Relaxed structures: Fe2CoNi

In Fe2CoNi, every Fe atom was replaced by B or Mn. Each began in the structure of Fe2CoNi, and the atoms and the lattice relaxed within its symmetry.

B2CoNi (P4/mmm), spin-polarized, unstable to distortion according to a learned potential, relaxed in PBE (VASP):
{"group": "P4/mmm", "cell": {"a": 2.512, "c": 4.968}, "sites": [["B", "2g", 0, 0, 0.2368], ["Co", "1c", 0.5, 0.5, 0], ["Ni", "1d", 0.5, 0.5, 0.5]]}

Mn2CoNi (P4/mmm), spin-polarized, relaxed in PBE (VASP) (doubtful):
{"group": "P4/mmm", "cell": {"a": 2.9, "c": 5.765}, "sites": [["Co", "1c", 0.5, 0.5, 0], ["Mn", "2g", 0, 0, 0.2449], ["Ni", "1d", 0.5, 0.5, 0.5]]}
